Relaxed structures: GaBP2

One point defect at a time was put into GaBP2: Ga-on-B antisite (site 1 of 3); Ga interstitial; Li interstitial. The perfect cell has 24 atoms. Its lattice was held, and the atoms relaxed.

GaBP2 (Pm), relaxed in r2SCAN (VASP):
{"group": "Pm", "cell": {"a": 6.14, "b": 3.517, "c": 8.743, "beta": 90.3}, "sites": [["B", "1a", 0.6722, 0, 0.649], ["B", "1b", 0.1565, 0.5, 0.6601], ["B", "1b", 0.8354, 0.5, 0.3515], ["Ga", "1a", 0.3334, 0, 0.341], ["Ga", "1a", 0.9902, 0, 0.0006], ["Ga", "1b", 0.5158, 0.5, 0.9859], ["P", "1a", 0.3361, 0, 0.0797], ["P", "1a", 0.6913, 0, 0.4251], ["P", "1a", 0.9923, 0, 0.7326], ["P", "1b", 0.1365, 0.5, 0.435], ["P", "1b", 0.5048, 0.5, 0.7171], ["P", "1b", 0.8356, 0.5, 0.1223]]}

GaBP2 (Pm), relaxed in PBEsol (VASP):
{"group": "Pm", "cell": {"a": 6.106, "b": 3.5, "c": 8.728, "beta": 90.28}, "sites": [["B", "1a", 0.6716, 0, 0.649], ["B", "1b", 0.1573, 0.5, 0.6611], ["B", "1b", 0.8347, 0.5, 0.3525], ["Ga", "1a", 0.3335, 0, 0.3405], ["Ga", "1a", 0.9887, 0, 0], ["Ga", "1b", 0.5176, 0.5, 0.9846], ["P", "1a", 0.3361, 0, 0.079], ["P", "1a", 0.692, 0, 0.4251], ["P", "1a", 0.9921, 0, 0.732], ["P", "1b", 0.136, 0.5, 0.436], ["P", "1b", 0.5044, 0.5, 0.7158], ["P", "1b", 0.836, 0.5, 0.1244]]}

A neutral Ga-on-B antisite (site 1 of 3) in GaBP2 (Pm), 24-atom cell, relaxed in r2SCAN (VASP):
24
Lattice="0 -7.0343 0 6.1398 -3.5172 -0.0162 -0.0229 3.5172 8.7426" pbc="T T T"
Ga 2.966 -1.759 0.106
Ga 2.967 -5.276 0.153
P 0.11 -3.661 2.265
P 0.11 0.143 2.265
P 2.846 -5.276 2.448
P 3.016 -1.759 2.45
B 5.205 -8.793 2.928
Ga 5.117 -5.276 2.903
B 1.97 -3.542 3.054
B 1.97 0.025 3.054
P 5.295 -1.759 4.903
P 1.883 -3.523 5.014
P 1.883 0.006 5.014
P 5.309 -5.276 5.163
B 0.996 -5.276 5.666
B 1.046 -1.759 5.693
Ga 4.068 -3.484 5.789
Ga 4.068 -0.033 5.789
P 1.058 -1.759 7.645
P 0.984 1.759 7.665
P 4.056 -3.502 8.073
P 4.056 -0.015 8.073
Ga 0.061 -3.48 8.689
Ga 0.061 -0.037 8.689

A neutral Ga-on-B antisite (site 1 of 3) in GaBP2 (Pm), 24-atom cell, relaxed in PBEsol (VASP):
24
Lattice="0 -6.9995 0 6.1057 -3.4998 -0.015 -0.0211 3.4998 8.728" pbc="T T T"
Ga 2.936 -1.75 0.113
Ga 2.941 -5.25 0.172
P 0.115 -3.647 2.262
P 0.115 0.147 2.262
P 2.824 -5.25 2.458
P 3.002 -1.75 2.456
B 5.163 -8.749 2.914
Ga 5.089 -5.25 2.898
B 1.964 -3.518 3.051
B 1.964 0.018 3.051
P 5.269 -1.75 4.883
P 1.87 -3.505 5.004
P 1.87 0.005 5.004
P 5.285 -5.25 5.159
B 0.995 -5.25 5.645
B 1.051 -1.75 5.673
Ga 4.045 -3.462 5.787
Ga 4.045 -0.037 5.787
P 1.06 -1.75 7.616
P 0.974 1.75 7.631
P 4.033 -3.483 8.068
P 4.033 -0.017 8.068
Ga 0.071 -3.461 8.677
Ga 0.071 -0.039 8.677

A neutral Ga interstitial in GaBP2 (Pm), 24-atom cell, relaxed in r2SCAN (VASP):
25
Lattice="0 -7.0343 0 6.1398 -3.5172 -0.0162 -0.0229 3.5172 8.7426" pbc="T T T"
Ga 2.956 -5.171 0.045
Ga 6.001 -7.149 0.156
Ga 3.133 -8.638 0.324
P 0.857 -1.578 0.274
P 6.088 -3.387 2.297
P 6.111 -7.096 2.423
P 3.034 -5.249 2.365
P 3.146 -1.773 2.539
B 2.026 -7.035 2.839
B 5.13 -5.228 2.861
B 2.026 -3.513 2.975
B 5.152 -1.753 3.097
P 1.922 -0.023 4.729
P 5.298 -5.255 4.806
P 1.902 -3.529 4.906
P 5.372 -1.787 4.99
B 1.119 -5.321 5.308
B 1.021 -1.75 5.448
Ga 4.109 -7.04 5.547
Ga 4.085 -3.527 5.661
Ga 1.525 1.011 7.128
P 1.023 -1.547 7.466
P 3.87 0.157 7.817
P 3.988 -3.424 7.928
Ga 5.975 -6.642 8.671

A neutral Ga interstitial in GaBP2 (Pm), 24-atom cell, relaxed in PBEsol (VASP):
25
Lattice="0 -6.9995 0 6.1057 -3.4998 -0.015 -0.0211 3.4998 8.728" pbc="T T T"
Ga 5.972 -7.14 0.146
Ga 2.939 -5.159 0.056
Ga 3.159 -8.612 0.34
P 0.862 -1.572 0.38
P 6.044 -3.363 2.302
P 6.07 -7.055 2.424
P 3.01 -5.222 2.371
P 3.122 -1.759 2.561
B 1.999 -6.994 2.82
B 5.094 -5.2 2.834
B 2.006 -3.493 2.954
B 5.115 -1.737 3.097
P 1.9 -0.023 4.715
P 5.276 -5.234 4.777
P 1.886 -3.508 4.885
P 5.344 -1.781 4.988
B 1.119 -5.293 5.313
B 1.026 -1.737 5.417
Ga 4.075 -7.006 5.521
Ga 4.057 -3.521 5.632
Ga 1.509 1.06 7.16
P 1.039 -1.542 7.417
P 3.856 0.135 7.791
P 3.968 -3.416 7.894
Ga 5.957 -6.602 8.65

A neutral Li interstitial in GaBP2 (Pm), 24-atom cell, relaxed in r2SCAN (VASP):
25
Lattice="0 -7.0343 0 6.1398 -3.5172 -0.0162 -0.0229 3.5172 8.7426" pbc="T T T"
Ga 0.08 -6.984 0.03
Ga 0.152 -3.467 0.102
Ga 3.061 -5.234 0.153
Ga 3.061 -1.699 0.153
P 0.069 -3.467 2.394
P 0.076 0.05 2.364
P 3.06 -5.225 2.493
P 3.06 -1.708 2.493
B 5.216 -8.757 2.957
B 5.216 -5.212 2.957
B 2.017 -3.467 3.047
B 2.027 0.05 3.042
P 5.311 -5.227 4.92
P 5.311 -1.706 4.92
P 1.844 -3.467 4.996
P 1.946 0.05 4.992
B 1.046 -5.192 5.644
B 1.046 -1.742 5.644
Ga 3.982 -3.467 5.693
Ga 4.114 -6.984 5.759
Li 0.054 0.05 6.458
P 1.076 -1.742 7.7
P 1.076 1.843 7.7
P 4.145 -3.467 8.017
P 4.095 0.05 8.034

A neutral Li interstitial in GaBP2 (Pm), 24-atom cell, relaxed in PBEsol (VASP):
25
Lattice="0 -6.9995 0 6.1057 -3.4998 -0.015 -0.0211 3.4998 8.728" pbc="T T T"
Ga 0.08 -6.95 0.036
Ga 0.176 -3.45 0.108
Ga 3.04 -5.214 0.164
Ga 3.04 -1.686 0.164
P 0.066 -3.45 2.399
P 0.074 0.05 2.365
P 3.047 -5.199 2.501
P 3.047 -1.7 2.501
B 5.179 -8.714 2.944
B 5.179 -5.185 2.944
B 2.012 -3.45 3.04
B 2.019 0.05 3.036
P 5.284 -5.198 4.905
P 5.284 -1.702 4.905
P 1.823 -3.45 4.982
P 1.933 0.05 4.982
B 1.043 -5.175 5.629
B 1.043 -1.724 5.629
Ga 3.95 -3.45 5.687
Ga 4.094 -6.95 5.752
Li 0.046 0.05 6.46
P 1.076 -1.741 7.668
P 1.076 1.841 7.668
P 4.136 -3.45 8.008
P 4.067 0.05 8.023
